Zr3Sc3Sn2 (Fmmm)

This crystal was built from Ti3Sn (Pm-3m) by replacing Ti by Sc, then replacing 50% of the Sc by Zr in an ordered pattern.

How was it computed?
Structure relaxed by r2SCAN in the program VASP. Also run on that structure: the hybrid HSE06 (VASP). Relaxed separately: PBEsol (VASP).

Computing times, on virtual CPUs of a shared Intel Xeon server
Method | k-points | One run
r2SCAN (VASP) | 7×7×7 | not given
r2SCAN (GPAW) | 7×7×7 | 8.8 min on 8 CPUs
PBEsol (VASP) | 7×7×7 | not given
rMS-RPBEl (VASP) | 7×7×7 | not given
SCAN (VASP) | 7×7×7 | not given
HSE06 (VASP) | 6×6×6 | not given
HSE12 (VASP) | 6×6×6 | not given
One run is the wall time to compute the 8-atom cell from scratch, at fixed geometry with those k-points, plus any analysis of its bands, orbitals and charges, which differs between methods. HSE06 (VASP) takes its exact exchange from every second k-point along each axis. HSE12 (VASP) takes its exact exchange from every second k-point along each axis.

HSE06 tends to make a metal's bands too wide and its moments too large, so a GGA is often nearer to measurement. The density of states is a broadened average over interpolated bands, and can be 20% or more from the value at the Fermi level itself.

Where are the atoms?
The crystal is orthorhombic (Fmmm). Its primitive cell in POSCAR format:
Zr3Sc3Sn2
1.0
4.5511 0 4.4497
0 4.4236 4.4497
0 -4.4236 4.4497
Sc Zr Sn
3 3 2
Direct
0 0.5 0
0 0 0.5
0.5 0 0.5
0.5 0 0
0.5 0.5 0.5
0.5 0.5 0
0 0 0
0 0.5 0.5

What does the calculation predict?
Property | Method and value
Formation energy (eV/atom) | r2SCAN gives −0.416, PBEsol gives −0.443
Volume per atom (Å³) | r2SCAN gives 22.40, PBEsol gives 21.52
Bulk modulus (GPa) | r2SCAN gives 86, PBEsol gives 90
Density of states within 0.4 eV of E_F (states/eV per atom) | r2SCAN gives 1.19, HSE06 gives 0.95, PBEsol gives 1.21
Shear modulus (GPa) | r2SCAN gives 41, PBEsol gives 40
Debye temperature from elasticity (K) | r2SCAN gives 307, PBEsol gives 303

It has no band gap in r2SCAN, and the states at the Fermi level are mainly Zr d and Sc d. It has none in HSE06 or HSE12 either. Local-orbital BLYP in the program SIESTA disagrees on the formation energy, giving −0.294 eV/atom.

What is known of its stability?
At 0 K, PBEsol finds no imaginary vibration at the zone centre. Its r2SCAN energy of mixing from Sc3Sn and Zr3Sn in the Pm-3m structure is +8 meV/atom.